Relaxed structures: Ba2MgAg7

One point defect at a time was put into Ba2MgAg7: Mg-on-Ag antisite (site 4 of 5); Mg-on-Ag antisite (site 5 of 5); Mg-on-Ba antisite. The perfect cell has 30 atoms. Its lattice was held, and the atoms relaxed.

Ba2MgAg7 (P-4m2), relaxed in r2SCAN:
{"group": "P-4m2", "cell": {"a": 4.579, "c": 11.982}, "sites": [["Ag", "1b", 0.5, 0.5, 0], ["Ag", "1c", 0.5, 0.5, 0.5], ["Ag", "1d", 0, 0, 0.5], ["Ag", "2g", 0, 0.5, 0.1364], ["Ag", "2g", 0, 0.5, 0.367], ["Ba", "2g", 0, 0.5, 0.7385], ["Mg", "1a", 0, 0, 0]]}

Ba2MgAg7 (P-4m2), relaxed in PBEsol:
{"group": "P-4m2", "cell": {"a": 4.453, "c": 12.094}, "sites": [["Ag", "1b", 0.5, 0.5, 0], ["Ag", "1c", 0.5, 0.5, 0.5], ["Ag", "1d", 0, 0, 0.5], ["Ag", "2g", 0, 0.5, 0.1388], ["Ag", "2g", 0, 0.5, 0.3648], ["Ba", "2g", 0, 0.5, 0.7387], ["Mg", "1a", 0, 0, 0]]}

A neutral Mg-on-Ag antisite (site 4 of 5) in Ba2MgAg7 (P-4m2), 30-atom cell, relaxed in r2SCAN:
30
Lattice="4.5785 4.5785 0 -4.5785 9.1571 0 0 0 11.982" pbc="T T T"
Ag -2.289 6.868 0.021
Mg 0 9.157 0.009
Ag -2.238 4.526 1.542
Ag -2.341 9.21 1.542
Ag 2.289 4.579 1.812
Ba 0.008 6.85 2.994
Ba -0.008 11.464 2.994
Ba 0 2.289 3.308
Ag -2.209 9.08 4.283
Ag 2.209 9.234 4.283
Ag 2.289 4.579 4.668
Ag -0.178 4.828 5.993
Ag -2.289 6.868 6.013
Ag 2.038 7.045 5.994
Ag -4.401 8.908 5.993
Ag 0 9.157 6.014
Ag -2.038 11.269 5.994
Mg 0 2.289 7.088
Ag -0.082 6.95 7.77
Ag 0.082 11.364 7.77
Ba 2.289 4.579 8.71
Ba -2.282 9.145 8.987
Ba 2.282 9.169 8.987
Ag 0 2.289 10.04
Ag 0.061 6.791 10.503
Ag -0.061 11.523 10.503
Ag 2.146 2.373 11.971
Mg 0.11 4.39 11.976
Mg 4.468 4.767 11.976
Ag 2.432 6.784 11.971

A neutral Mg-on-Ag antisite (site 4 of 5) in Ba2MgAg7 (P-4m2), 30-atom cell, relaxed in PBEsol:
30
Lattice="4.4533 4.4533 0 -4.4533 8.9066 0 0 0 12.0939" pbc="T T T"
Ag -2.227 6.68 0.028
Mg 0 8.907 0.016
Ag -2.179 4.399 1.611
Ag -2.274 8.961 1.611
Ag 2.227 4.453 1.826
Ba 0.008 6.664 3.036
Ba -0.008 11.149 3.036
Ba 0 2.227 3.344
Ag -2.15 8.834 4.319
Ag 2.15 8.979 4.319
Ag 2.227 4.453 4.631
Ag -0.154 4.692 6.039
Ag 1.987 6.833 6.04
Ag -4.299 8.668 6.039
Ag -1.987 10.98 6.04
Ag -2.227 6.68 6.076
Ag 0 8.907 6.078
Mg 0 2.227 7.201
Ag -0.07 6.75 7.848
Ag 0.07 11.063 7.848
Ba 2.227 4.453 8.824
Ba -2.213 8.891 9.065
Ba 2.213 8.922 9.065
Ag 0 2.227 10.136
Ag 0.051 6.617 10.546
Ag -0.051 11.197 10.546
Ag 2.106 2.299 12.079
Mg 0.086 4.3 12.089
Mg 4.367 4.607 12.089
Ag 2.348 6.608 12.079

A neutral Mg-on-Ag antisite (site 5 of 5) in Ba2MgAg7 (P-4m2), 30-atom cell, relaxed in r2SCAN:
30
Lattice="4.5785 4.5785 0 -4.5785 9.1571 0 0 0 11.982" pbc="T T T"
Ag 2.115 7.024 0.03
Ag -2.115 11.29 0.03
Mg -0.109 5 0.07
Mg 0.109 13.314 0.07
Ag 2.289 4.579 1.463
Ag -2.231 9.051 1.714
Ag 2.231 9.263 1.714
Ba 0 2.289 2.867
Ba 0.024 6.885 3.296
Ba -0.024 11.429 3.296
Ag 2.289 4.579 4.276
Ag -2.24 4.547 4.465
Ag -2.339 9.189 4.465
Ag -0.066 0.208 5.995
Ag 2.066 2.344 5.99
Ag 0.066 4.371 5.995
Ag 2.513 6.813 5.99
Ag -2.289 6.868 5.99
Ag 0 9.157 5.986
Ag 0.104 6.78 7.396
Ag -0.104 11.535 7.396
Ag 0 2.289 7.924
Ba -2.305 4.632 8.736
Ba -2.274 9.103 8.736
Ba 2.289 4.579 8.94
Ag -0.017 6.979 10.16
Ag 0.017 11.336 10.16
Mg 0 2.289 10.73
Ag -2.289 6.868 11.898
Mg 0 9.157 11.972

A neutral Mg-on-Ag antisite (site 5 of 5) in Ba2MgAg7 (P-4m2), 30-atom cell, relaxed in PBEsol:
30
Lattice="4.4533 4.4533 0 -4.4533 8.9066 0 0 0 12.0939" pbc="T T T"
Ag 2.125 6.811 0.036
Ag -2.125 11.002 0.036
Mg -0.074 4.806 0.082
Mg 0.074 13.007 0.082
Ag 2.227 4.453 1.572
Ag -2.278 4.559 1.743
Ag -2.175 8.801 1.743
Ba 0 2.227 2.951
Ba 0.024 6.697 3.301
Ba -0.024 11.117 3.301
Ag 2.227 4.453 4.325
Ag -2.178 4.429 4.458
Ag -2.275 8.931 4.458
Ag 2.056 2.268 6.045
Ag 2.397 6.638 6.045
Ag -2.227 6.68 6.043
Ag 0 8.907 6.028
Ag -0.055 0.151 6.055
Ag 0.055 4.302 6.055
Ag 0.082 6.625 7.544
Ag -0.082 11.189 7.544
Ag 0 2.227 7.933
Ba -2.243 4.519 8.83
Ba -2.21 8.841 8.83
Ba 2.227 4.453 8.966
Ag 0.018 6.758 10.273
Ag -0.018 11.055 10.273
Mg 0 2.227 10.685
Ag -2.227 6.68 11.998
Mg 0 8.907 12.08

A neutral Mg-on-Ba antisite in Ba2MgAg7 (P-4m2), 30-atom cell, relaxed in r2SCAN:
30
Lattice="4.5785 4.5785 0 -4.5785 9.1571 0 0 0 11.982" pbc="T T T"
Mg -0.141 4.474 0.045
Mg 0 9.157 0.005
Mg -4.437 9.261 0.045
Ag -2.289 6.868 0.099
Ag 2.289 4.579 1.382
Ag 2.24 9.126 1.731
Ag -2.24 9.188 1.731
Ba 0.023 6.826 3.136
Ba -0.023 11.488 3.136
Mg 0 2.289 3.931
Ag 2.289 4.579 4.078
Ag -2.155 4.436 4.463
Ag -2.424 9.3 4.463
Ag 2.279 2.484 5.939
Ag 0.188 4.556 5.937
Ag 4.39 4.601 5.937
Ag 2.299 6.674 5.939
Ag -2.289 6.868 5.893
Ag 0 9.157 5.904
Ag 0.006 6.844 7.527
Ag -0.006 11.47 7.527
Ag 0 2.289 7.563
Ba 2.271 9.141 8.771
Ba -2.271 9.174 8.771
Ba 2.289 4.579 8.992
Ag 0 2.289 10.319
Ag -0.073 6.84 10.33
Ag 0.073 11.474 10.33
Ag 2.238 6.958 11.912
Ag -2.238 11.356 11.912

A neutral Mg-on-Ba antisite in Ba2MgAg7 (P-4m2), 30-atom cell, relaxed in PBEsol:
30
Lattice="4.4533 4.4533 0 -4.4533 8.9066 0 0 0 12.0939" pbc="T T T"
Mg 0.051 0.067 0.03
Mg -0.051 4.386 0.03
Mg 0 8.907 0.018
Ag -2.227 6.68 0.101
Ag 2.227 4.453 1.572
Ag 2.235 8.825 1.724
Ag -2.235 8.988 1.724
Ba 0.011 6.646 3.171
Ba -0.011 11.167 3.171
Mg 0 2.227 3.798
Ag 2.227 4.453 4.227
Ag -2.123 4.337 4.425
Ag -2.331 9.023 4.425
Ag 2.196 2.345 6.011
Ag 0.111 4.409 6.004
Ag 4.342 4.498 6.004
Ag 2.257 6.562 6.011
Ag -2.227 6.68 5.954
Ag 0 8.907 5.967
Ag 0.004 6.654 7.618
Ag -0.004 11.159 7.618
Ag 0 2.227 7.695
Ba -2.204 8.921 8.881
Ba 2.204 8.892 8.881
Ba 2.227 4.453 9.004
Ag 0 2.227 10.412
Ag -0.075 6.662 10.391
Ag 0.075 11.151 10.391
Ag 2.17 6.685 12.029
Ag -2.17 11.128 12.029
